Relaxed structures: Mo2CoNi

One point defect at a time was put into Mo2CoNi: Ni vacancy; Co-on-Ni antisite. The perfect cell has 32 atoms. Its lattice was held, and the atoms relaxed.

Mo2CoNi (P4/mmm), spin-polarized, relaxed in r2SCAN+rVV10:
{"group": "P4/mmm", "cell": {"a": 3.722, "c": 3.703}, "sites": [["Co", "1a", 0, 0, 0], ["Mo", "2e", 0, 0.5, 0.5], ["Ni", "1c", 0.5, 0.5, 0]]}

A neutral Ni vacancy in Mo2CoNi (P4/mmm), 32-atom cell, spin-polarized, relaxed in r2SCAN:
{"group": "I4/mmm", "cell": {"a": 7.465, "c": 14.859}, "sites": [["Co", "8f", 0.25, 0.25, 0.25], ["Co", "8h", 0.2448, 0.2448, 0], ["Mo", "16n", 0, 0.2465, 0.3779], ["Mo", "16n", 0, 0.2506, 0.1258], ["Ni", "2a", 0, 0, 0], ["Ni", "4c", 0, 0.5, 0], ["Ni", "4d", 0, 0.5, 0.25], ["Ni", "4e", 0, 0, 0.2496]]}

A neutral Ni vacancy in Mo2CoNi (P4/mmm), 32-atom cell, spin-polarized, relaxed in PBEsol:
{"group": "I4/mmm", "cell": {"a": 7.397, "c": 14.746}, "sites": [["Co", "8f", 0.25, 0.25, 0.25], ["Co", "8h", 0.2418, 0.2418, 0], ["Mo", "16n", 0, 0.2458, 0.3795], ["Mo", "16n", 0, 0.2505, 0.1262], ["Ni", "2a", 0, 0, 0], ["Ni", "4c", 0, 0.5, 0], ["Ni", "4d", 0, 0.5, 0.25], ["Ni", "4e", 0, 0, 0.2508]]}

A neutral Ni vacancy in Mo2CoNi (P4/mmm), 32-atom cell, spin-polarized, relaxed in r2SCAN+rVV10:
{"group": "I4/mmm", "cell": {"a": 7.444, "c": 14.814}, "sites": [["Co", "8f", 0.25, 0.25, 0.25], ["Co", "8h", 0.2447, 0.2447, 0.5], ["Mo", "16n", 0, 0.2464, 0.122], ["Mo", "16n", 0, 0.2507, 0.3742], ["Ni", "2b", 0, 0, 0.5], ["Ni", "4c", 0, 0.5, 0], ["Ni", "4d", 0, 0.5, 0.25], ["Ni", "4e", 0, 0, 0.2504]]}

A neutral Co-on-Ni antisite in Mo2CoNi (P4/mmm), 32-atom cell, spin-polarized, relaxed in r2SCAN:
{"group": "I4/mmm", "cell": {"a": 7.465, "c": 14.859}, "sites": [["Co", "2b", 0, 0, 0.5], ["Co", "8f", 0.25, 0.25, 0.25], ["Co", "8h", 0.2466, 0.2466, 0], ["Mo", "16n", 0, 0.2495, 0.3759], ["Mo", "16n", 0, 0.2498, 0.1253], ["Ni", "2a", 0, 0, 0], ["Ni", "4c", 0, 0.5, 0], ["Ni", "4d", 0, 0.5, 0.25], ["Ni", "4e", 0, 0, 0.2501]]}

A neutral Co-on-Ni antisite in Mo2CoNi (P4/mmm), 32-atom cell, spin-polarized, relaxed in PBEsol:
{"group": "I4/mmm", "cell": {"a": 7.397, "c": 14.746}, "sites": [["Co", "2b", 0, 0, 0.5], ["Co", "8f", 0.25, 0.25, 0.25], ["Co", "8h", 0.2494, 0.2494, 0.5], ["Mo", "16n", 0, 0.2494, 0.3755], ["Mo", "16n", 0, 0.25, 0.1249], ["Ni", "2a", 0, 0, 0], ["Ni", "4c", 0, 0.5, 0], ["Ni", "4d", 0, 0.5, 0.25], ["Ni", "4e", 0, 0, 0.2502]]}

A neutral Co-on-Ni antisite in Mo2CoNi (P4/mmm), 32-atom cell, spin-polarized, relaxed in r2SCAN+rVV10:
{"group": "I4/mmm", "cell": {"a": 7.444, "c": 14.814}, "sites": [["Co", "2a", 0, 0, 0], ["Co", "8f", 0.25, 0.25, 0.25], ["Co", "8h", 0.2469, 0.2469, 0.5], ["Mo", "16n", 0, 0.2495, 0.1241], ["Mo", "16n", 0, 0.2498, 0.3747], ["Ni", "2b", 0, 0, 0.5], ["Ni", "4c", 0, 0.5, 0], ["Ni", "4d", 0, 0.5, 0.25], ["Ni", "4e", 0, 0, 0.2498]]}
